Relaxed structures: La4PtSeS2

In La4PtSeS2, a fraction x of the S atoms was replaced by Te. Every composition used one cell of 16 atoms with 4 of these sites, and the atoms and the lattice relaxed.

La4PtSeS2 (Imma), relaxed in r2SCAN:
{"group": "Imma", "cell": {"a": 8.359, "b": 12.175, "c": 8.53}, "sites": [["La", "4e", 0, 0.25, 0.5091], ["La", "4e", 0, 0.25, 0.9923], ["La", "8g", 0.25, 0.0052, 0.25], ["Pt", "4d", 0.25, 0.25, 0.75], ["S", "4b", 0, 0, 0.5], ["S", "4c", 0.25, 0.25, 0.25], ["Se", "4a", 0, 0, 0]]}

La4PtSeS2 (Imma), relaxed in PBEsol:
{"group": "Imma", "cell": {"a": 8.253, "b": 11.93, "c": 8.412}, "sites": [["La", "4e", 0, 0.25, 0.5034], ["La", "4e", 0, 0.25, 0.9979], ["La", "8g", 0.25, 0.0052, 0.25], ["Pt", "4d", 0.25, 0.25, 0.75], ["S", "4b", 0, 0, 0.5], ["S", "4c", 0.25, 0.25, 0.25], ["Se", "4a", 0, 0, 0]]}

La8Pt2Se2TeS3 (C2/m), relaxed in PBEsol:
{"group": "C2/m", "cell": {"a": 14.741, "b": 8.359, "c": 8.511, "beta": 125.0}, "sites": [["La", "4i", 0.2416, 0, 0.2383], ["La", "4i", 0.2495, 0.5, 0.2445], ["La", "8j", 0.0059, 0.2394, 0.2452], ["Pt", "4e", 0.25, 0.25, 0], ["S", "2a", 0, 0, 0], ["S", "4f", 0.25, 0.25, 0.5], ["Se", "2b", 0, 0.5, 0], ["Se", "2c", 0, 0, 0.5], ["Te", "2d", 0, 0.5, 0.5]]}

La4PtSeTeS (Imma), relaxed in PBEsol:
{"group": "Imma", "cell": {"a": 8.476, "b": 12.257, "c": 8.648}, "sites": [["La", "4e", 0, 0.25, 0.5055], ["La", "4e", 0, 0.25, 0.9896], ["La", "8g", 0.25, 0.0073, 0.25], ["Pt", "4d", 0.25, 0.25, 0.75], ["S", "4c", 0.25, 0.25, 0.25], ["Se", "4a", 0, 0, 0], ["Te", "4b", 0, 0, 0.5]]}

La8Pt2Se2Te3S (C2/m), relaxed in PBEsol:
{"group": "C2/m", "cell": {"a": 12.256, "b": 12.411, "c": 8.545, "beta": 134.2}, "sites": [["La", "4g", 0, 0.2589, 0], ["La", "4h", 0, 0.2439, 0.5], ["La", "4i", 0.2294, 0, 0.4846], ["La", "4i", 0.2339, 0, 0.9758], ["Pt", "2a", 0, 0, 0], ["Pt", "2c", 0, 0, 0.5], ["S", "2b", 0, 0.5, 0], ["Se", "4f", 0.25, 0.25, 0.5], ["Te", "2d", 0, 0.5, 0.5], ["Te", "4e", 0.25, 0.25, 0]]}

La4PtSeTe2 (Imma), relaxed in PBEsol:
{"group": "Imma", "cell": {"a": 8.578, "b": 12.565, "c": 8.936}, "sites": [["La", "4e", 0, 0.25, 0.5264], ["La", "4e", 0, 0.25, 0.9718], ["La", "8g", 0.25, 0.0055, 0.75], ["Pt", "4d", 0.25, 0.25, 0.75], ["Se", "4a", 0, 0, 0], ["Te", "4b", 0, 0, 0.5], ["Te", "4c", 0.25, 0.25, 0.25]]}
